Relaxed structures: In4Ga3Sb7

In In4Ga3Sb7, one Ga atom in 6 (site 2 of 2) was replaced by Al, Zn or Ge. All runs used one cell of 28 atoms, in which the atoms and the lattice relaxed.

In4Ga3Sb7 (I-4m2), relaxed in r2SCAN:
{"group": "I-4m2", "cell": {"a": 4.503, "c": 44.769}, "sites": [["Ga", "2a", 0, 0, 0], ["Ga", "4e", 0, 0, 0.4338], ["In", "4e", 0, 0, 0.137], ["In", "4e", 0, 0, 0.2877], ["Sb", "2c", 0, 0.5, 0.25], ["Sb", "4f", 0, 0.5, 0.0991], ["Sb", "4f", 0, 0.5, 0.5331], ["Sb", "4f", 0, 0.5, 0.6746]]}

In4Ga3Sb7 (I-4m2), relaxed in PBEsol:
{"group": "I-4m2", "cell": {"a": 4.483, "c": 44.523}, "sites": [["Ga", "2a", 0, 0, 0], ["Ga", "4e", 0, 0, 0.4337], ["In", "4e", 0, 0, 0.137], ["In", "4e", 0, 0, 0.2877], ["Sb", "2c", 0, 0.5, 0.25], ["Sb", "4f", 0, 0.5, 0.0992], ["Sb", "4f", 0, 0.5, 0.5331], ["Sb", "4f", 0, 0.5, 0.6747]]}

Al substituting for Ga (site 2 of 2) in In4Ga3Sb7 (I-4m2), 1 in 6, relaxed in r2SCAN:
{"group": "C222", "cell": {"a": 6.371, "b": 44.786, "c": 6.371}, "sites": [["Al", "2a", 0, 0, 0], ["Ga", "2c", 0, 0.5, 0.5], ["Ga", "4g", 0, 0.4336, 0], ["Ga", "4h", 0, 0.0664, 0.5], ["In", "4g", 0, 0.1372, 0], ["In", "4g", 0, 0.2877, 0], ["In", "4h", 0, 0.2124, 0.5], ["In", "4h", 0, 0.363, 0.5], ["Sb", "4k", 0.25, 0.25, 0.2498], ["Sb", "8l", 0.2491, 0.4668, 0.7491], ["Sb", "8l", 0.2495, 0.0993, 0.2495], ["Sb", "8l", 0.2498, 0.3253, 0.7497]]}

Al substituting for Ga (site 2 of 2) in In4Ga3Sb7 (I-4m2), 1 in 6, relaxed in PBEsol:
{"group": "C222", "cell": {"a": 6.344, "b": 44.547, "c": 6.344}, "sites": [["Al", "2a", 0, 0, 0], ["Ga", "2c", 0, 0.5, 0.5], ["Ga", "4g", 0, 0.4336, 0], ["Ga", "4h", 0, 0.0664, 0.5], ["In", "4g", 0, 0.1373, 0], ["In", "4g", 0, 0.2877, 0], ["In", "4h", 0, 0.2124, 0.5], ["In", "4h", 0, 0.363, 0.5], ["Sb", "4k", 0.25, 0.25, 0.2498], ["Sb", "8l", 0.2489, 0.4668, 0.7489], ["Sb", "8l", 0.2494, 0.0994, 0.2494], ["Sb", "8l", 0.2497, 0.3253, 0.7496]]}

Zn substituting for Ga (site 2 of 2) in In4Ga3Sb7 (I-4m2), 1 in 6, relaxed in r2SCAN:
{"group": "C222", "cell": {"a": 6.36, "b": 44.694, "c": 6.36}, "sites": [["Ga", "2c", 0, 0.5, 0.5], ["Ga", "4g", 0, 0.435, 0], ["Ga", "4h", 0, 0.065, 0.5], ["In", "4g", 0, 0.1366, 0], ["In", "4g", 0, 0.2879, 0], ["In", "4h", 0, 0.2122, 0.5], ["In", "4h", 0, 0.364, 0.5], ["Sb", "4k", 0.25, 0.25, 0.2495], ["Sb", "8l", 0.2482, 0.032, 0.7518], ["Sb", "8l", 0.2489, 0.0982, 0.2488], ["Sb", "8l", 0.2495, 0.3258, 0.7491], ["Zn", "2a", 0, 0, 0]]}

Zn substituting for Ga (site 2 of 2) in In4Ga3Sb7 (I-4m2), 1 in 6, relaxed in PBEsol:
{"group": "C222", "cell": {"a": 6.33, "b": 44.421, "c": 6.33}, "sites": [["Ga", "2c", 0, 0.5, 0.5], ["Ga", "4g", 0, 0.4351, 0], ["Ga", "4h", 0, 0.0649, 0.5], ["In", "4g", 0, 0.1365, 0], ["In", "4g", 0, 0.288, 0], ["In", "4h", 0, 0.2122, 0.5], ["In", "4h", 0, 0.364, 0.5], ["Sb", "4k", 0.25, 0.25, 0.2495], ["Sb", "8l", 0.2475, 0.0319, 0.7524], ["Sb", "8l", 0.249, 0.0982, 0.2489], ["Sb", "8l", 0.2495, 0.3258, 0.7491], ["Zn", "2a", 0, 0, 0]]}

Ge substituting for Ga (site 2 of 2) in In4Ga3Sb7 (I-4m2), 1 in 6, relaxed in r2SCAN:
{"group": "C222", "cell": {"a": 6.404, "b": 44.658, "c": 6.405}, "sites": [["Ga", "2c", 0, 0.5, 0.5], ["Ga", "4g", 0, 0.4335, 0], ["Ga", "4h", 0, 0.0665, 0.5], ["Ge", "2a", 0, 0, 0], ["In", "4g", 0, 0.1371, 0], ["In", "4g", 0, 0.2876, 0], ["In", "4h", 0, 0.2123, 0.5], ["In", "4h", 0, 0.3627, 0.5], ["Sb", "4k", 0.25, 0.25, 0.2503], ["Sb", "8l", 0.2468, 0.4666, 0.7469], ["Sb", "8l", 0.2495, 0.4008, 0.2504], ["Sb", "8l", 0.2499, 0.1747, 0.7504]]}

Ge substituting for Ga (site 2 of 2) in In4Ga3Sb7 (I-4m2), 1 in 6, relaxed in PBEsol:
{"group": "C222", "cell": {"a": 6.376, "b": 44.38, "c": 6.376}, "sites": [["Ga", "2c", 0, 0.5, 0.5], ["Ga", "4g", 0, 0.4335, 0], ["Ga", "4h", 0, 0.0665, 0.5], ["Ge", "2a", 0, 0, 0], ["In", "4g", 0, 0.1369, 0], ["In", "4g", 0, 0.2876, 0], ["In", "4h", 0, 0.2123, 0.5], ["In", "4h", 0, 0.3626, 0.5], ["Sb", "4k", 0.25, 0.25, 0.2504], ["Sb", "8l", 0.2476, 0.4666, 0.7476], ["Sb", "8l", 0.249, 0.4008, 0.2512], ["Sb", "8l", 0.2495, 0.1747, 0.7509]]}
